Tetragonal ZrTi3TaN5 from first principles

ZrTi3TaN5 was built from ZrTi3VN5 (I4mm; itself made from TiN by substitution) by replacing V by Ta.

We optimised the atoms and lattice with plane-wave PBE, keeping the symmetry. For comparison we relaxed it with the machine-learned potential MACE-MPA-0.

Computing times, on virtual CPUs of a shared Intel Xeon (Granite Rapids) server
Method | k-points | One run
PBE | 9×9×9 | 91 s on 1 CPU
r2SCAN | 9×9×9 | 1.8 min on 1 CPU
HSE06 | 5×5×5 | 3.1 min on 2 CPUs
MACE-MPA-0 | n/a | under 1 s on 1 CPU
One run is the wall time to compute the 10-atom cell from scratch, at fixed geometry with those k-points, plus any analysis of its bands, orbitals and charges, which differs between methods.

The density of states is a broadened average over interpolated bands, and can be 20% or more from the value at the Fermi level itself.

Method | Formation energy (eV/atom) | Volume per atom (Å³) | Bulk modulus (GPa) | Density of states at E_F (states/eV per atom)
PBE | −1.516 | 10.41 | n/a | 0.40
MACE-MPA-0 | −1.583 | 10.48 | 264 | n/a

It has no band gap in PBE.

At 0 K, MACE-MPA-0 finds no imaginary vibration in a supercell of 40 atoms.

The crystal is tetragonal (I4mm). Its primitive cell in POSCAR format:
ZrTi3TaN5
1.0
0 -3.0922 0
-3.0922 0 0
1.5461 -1.5461 -10.8894
N Ti Ta Zr
5 3 1 1
Direct
0.1036 0.8964 0.7927
0.7031 0.2969 0.5938
0.2993 0.7007 0.4014
0.8952 0.1048 0.2095
0.499 0.501 0.002
0.2038 0.7962 0.5924
0.7996 0.2004 0.4008
0.3942 0.6058 0.2116
0.6055 0.3945 0.789
0.9967 0.0033 0.0066